Relaxed structures: ZrCo

Films of ZrCo with (110) faces were cut to different thicknesses. Each has the bulk's composition, and bare surfaces. The in-plane lattice was held at the bulk's, and all atoms relaxed.

ZrCo (Pm-3m), spin-polarized, not the ground state, relaxed in r2SCAN (VASP):
{"group": "Pm-3m", "cell": {"a": 3.207}, "sites": [["Co", "1b", 0.5, 0.5, 0.5], ["Zr", "1a", 0, 0, 0]]}

ZrCo (Pm-3m), spin-polarized, not the ground state, relaxed in PBEsol (Quantum ESPRESSO):
{"group": "Pm-3m", "cell": {"a": 3.139}, "sites": [["Co", "1b", 0.5, 0.5, 0.5], ["Zr", "1a", 0, 0, 0]]}

The (110) surface of ZrCo (Pm-3m), 6.7 Å film, spin-polarized, not the ground state, relaxed in r2SCAN (VASP):
6
Lattice="3.2072 0 0 0 4.5356 0 0 0 17.4393" pbc="T T F"
Zr 0 2.268 6.42
Co 1.604 0 6.683
Zr 0 0 8.72
Co 1.604 2.268 8.72
Co 1.604 0 10.756
Zr 0 2.268 11.019

The (110) surface of ZrCo (Pm-3m), 6.7 Å film, spin-polarized, not the ground state, relaxed in PBEsol (Quantum ESPRESSO):
6
Lattice="3.139 0 0 0 4.4392 0 0 0 17.4393" pbc="T T F"
Zr 0 2.22 6.458
Co 1.569 0 6.749
Zr 0 0 8.72
Co 1.569 2.22 8.72
Co 1.569 0 10.691
Zr 0 2.22 10.981

The (110) surface of ZrCo (Pm-3m), 11.1 Å film, spin-polarized, not the ground state, relaxed in r2SCAN (VASP):
10
Lattice="3.2072 0 0 0 4.5356 0 0 0 21.8786" pbc="T T F"
Zr 0 2.268 6.357
Co 1.604 0 6.658
Co 1.604 2.268 8.619
Zr 0 0 8.663
Co 1.604 0 10.939
Zr 0 2.268 10.939
Zr 0 0 13.215
Co 1.604 2.268 13.26
Co 1.604 0 15.221
Zr 0 2.268 15.522

The (110) surface of ZrCo (Pm-3m), 11.1 Å film, spin-polarized, not the ground state, relaxed in PBEsol (Quantum ESPRESSO):
10
Lattice="3.139 0 0 0 4.4392 0 0 0 21.8786" pbc="T T F"
Zr 0 2.22 6.455
Co 1.569 0 6.778
Co 1.569 2.22 8.613
Zr 0 0 8.725
Co 1.569 0 10.939
Zr 0 2.22 10.939
Zr 0 0 13.154
Co 1.569 2.22 13.265
Co 1.569 0 15.101
Zr 0 2.22 15.423

The (110) surface of ZrCo (Pm-3m), 13.3 Å film, spin-polarized, not the ground state, relaxed in r2SCAN (VASP):
12
Lattice="3.2072 0 0 0 4.5356 0 0 0 24.0982" pbc="T T F"
Zr 0 2.268 6.327
Co 1.604 0 6.638
Zr 0 0 8.637
Co 1.604 2.268 8.586
Zr 0 2.268 10.906
Co 1.604 0 10.951
Co 1.604 2.268 13.147
Zr 0 0 13.192
Co 1.604 0 15.513
Zr 0 2.268 15.461
Co 1.604 2.268 17.461
Zr 0 0 17.771

The (110) surface of ZrCo (Pm-3m), 13.3 Å film, spin-polarized, not the ground state, relaxed in PBEsol (Quantum ESPRESSO):
12
Lattice="3.139 0 0 0 4.4392 0 0 0 24.0982" pbc="T T F"
Zr 0 2.22 6.453
Co 1.569 0 6.777
Co 1.569 2.22 8.585
Zr 0 0 8.728
Zr 0 2.22 10.933
Co 1.569 0 11.011
Co 1.569 2.22 13.087
Zr 0 0 13.166
Zr 0 2.22 15.371
Co 1.569 0 15.513
Co 1.569 2.22 17.322
Zr 0 0 17.645
